NaTlMnO2 (P21/c)

The starting structure is that of Na2ZnO2 (P21/c), with Zn replaced by Mn, and the Na on one of its sites replaced by Tl.

Method
VASP relaxed the atoms and the lattice in PBE+U, with PBE PAW potentials (O, Na_pv, Mn_pv, Tl_d), a 520 eV cutoff, Gaussian smearing of 0.05 eV, U = 3.9 eV on Mn d and 3×4×4 k-points along the computed cell's own vectors. r2SCAN was run once at that geometry, with no U, from the same starting spins. The spins are collinear and spin–orbit coupling is left out, so no moment has an orbital part. An atom's moment is the part within a sphere round it, so the atoms' moments needn't add up to the cell's. In a test, such moments on V to Ni lay typically 0.2 to 0.4 μB from measured ordered moments. In a test, a search of spin orders like the one below ended with antiparallel spins for three in four known antiferromagnets, and with parallel ones for seven in eight ferromagnets.

Computing times, on virtual CPUs of a shared server
Method | k-points | Work | Runs | Total CPU time
PBE+U (VASP) | 3×4×4 | 1 cell of 20 atoms, relaxed | 10 | 4.8 h
r2SCAN (VASP) | 3×4×4 | 1 cell of 20 atoms, fixed geometry | 1 | 57 min
A total includes any relaxation, mostly from another method's geometry, and further runs for band edges, spin states, other properties or references, whose cells and meshes can differ.

The PBE+U formation energy is against the pure elements, each relaxed by the same method but with no U on Mn. It includes the fitted corrections of Wang et al. (2021) that the Materials Project uses: −0.687 eV for each O and −1.668 eV for each Mn. In a test on known compounds, such values lay typically 0.05 eV per atom from measured enthalpies, and over 0.18 in one case of ten. It doesn't show whether the crystal is stable against other compounds.

Structure
The crystal is monoclinic (P21/c). Its 20-atom cell in fractional coordinates:
a, b, c = 8.547, 6.151, 6.358 Å; α, β, γ = 90°, 102.53°, 90°
O 0.858 0.9857 0.7063
O 0.142 0.4857 0.7937
O 0.142 0.0143 0.2937
O 0.858 0.5143 0.2063
O 0.5195 0.1782 0.3409
O 0.4805 0.6782 0.1591
O 0.4805 0.8218 0.6591
O 0.5195 0.3218 0.8409
Na 0.9695 0.2508 0.9936
Na 0.0305 0.7508 0.5064
Na 0.0305 0.7492 0.0064
Na 0.9695 0.2492 0.4936
Mn 0.6302 0.3939 0.1633
Mn 0.3698 0.8939 0.3367
Mn 0.3698 0.6061 0.8367
Mn 0.6302 0.1061 0.6633
Tl 0.7168 0.6053 0.6535
Tl 0.2832 0.1053 0.8465
Tl 0.2832 0.3947 0.3465
Tl 0.7168 0.8947 0.1535

Spin moments in μB, in the same order of atoms:
PBE+U: −0.04 −0.04 0.04 0.04 0.04 0.04 −0.04 −0.04 0.00 0.00 0.00 0.00 4.50 4.50 −4.50 −4.50 0.00 0.00 0.00 0.00
r2SCAN: −0.08 −0.08 0.08 0.08 0.06 0.06 −0.06 −0.06 0.00 0.00 0.00 0.00 4.36 4.36 −4.36 −4.36 0.00 0.00 0.00 0.00

Results
Net spin moment of the 20-atom cell: PBE+U gives 0.00 μB, r2SCAN gives 0.00 μB
Formation energy: PBE+U gives −1.424 eV/atom
Volume: PBE+U gives 16.32 Å³ per atom

In PBE+U the state given has antiparallel spins that cancel, and a gap at the computed k-points. Its spins started with sizes of 5 μB on Mn. The crystal was first relaxed from a start with parallel spins, and two other patterns of signs were then tried at that geometry. The lower lay 44 meV per atom of Mn below the first state, so it was relaxed in its turn and is the one given. The first had parallel spins, with a net moment of 20.00 μB for this cell. An order that wasn't tried may lie lower. The relaxation kept the symmetry of the atoms and their starting spins. Any distortions of under 0.02 Å were then averaged out.